Monoclinic Cd3In2GaAl3O12 from first principles

Cd3In2GaAl3O12 was built from CdInAlO4 (R3m; itself made from InGaZnO4 by substitution) by replacing 33.3% of the In by Ga in an ordered pattern.

The geometry is from PBE (VASP, 520 eV cutoff) under symmetry constraints. Single-point runs followed with the hybrid HSE06@PBE (GPAW). Values from the machine-learned potential SevenNet-l3i5 follow a separate relaxation.

Computing times, on virtual CPUs of a shared server
Method | k-points | One run
PBE (VASP) | 4×4×2 | not given
rSCAN (VASP) | 4×4×2 | not given
HSE06@PBE (GPAW) | 2×2×1 | 1.7 min on 4 CPUs
SevenNet-l3i5 | n/a | 1.3 s on 1 CPU
One run is the wall time to compute the 21-atom cell from scratch, at fixed geometry with those k-points, plus any analysis of its bands, orbitals and charges, which differs between methods.

data_Cd3In2GaAl3O12
_symmetry_space_group_name_H-M 'Cm'
_symmetry_Int_Tables_number 8
_cell_length_a 5.722
_cell_length_b 9.908
_cell_length_c 9.282
_cell_angle_alpha 90
_cell_angle_beta 101.84
_cell_angle_gamma 90
loop_
_atom_site_label
_atom_site_fract_x
_atom_site_fract_y
_atom_site_fract_z
O1 0.2845 0 0.9085
O2 0.3134 0.3428 0.9119
O3 0.7369 0 0.1393
O4 0.2014 0.1544 0.1389
O5 0.1188 0 0.3546
O6 0.1124 0.3329 0.3381
O7 0.8451 0 0.5535
O8 0.3546 0.1694 0.5558
Al1 0.7869 0 0.35
Al2 0.2819 0.1649 0.3508
Cd1 0.2198 0 0.6661
Cd2 0.2249 0.3342 0.673
Ga1 0.0097 0 0.0264
In1 0.0105 0.3336 0.0321

Property | PBE | HSE06@PBE | SevenNet-l3i5
Band gap (eV) | 0.94 | 2.45 | n/a
Formation energy (eV/atom) | −1.891 | n/a | −1.894
Volume per atom (Å³) | 12.26 | n/a | 12.28
Bulk modulus (GPa) | n/a | n/a | 155

In PBE the gap is indirect; the valence edge is mainly O p.

At 0 K, SevenNet-l3i5 finds no imaginary vibration at the zone centre. Its PBE energy of mixing from CdInAlO4 and CdGaAlO4 in the R3m structure is −4 meV/atom.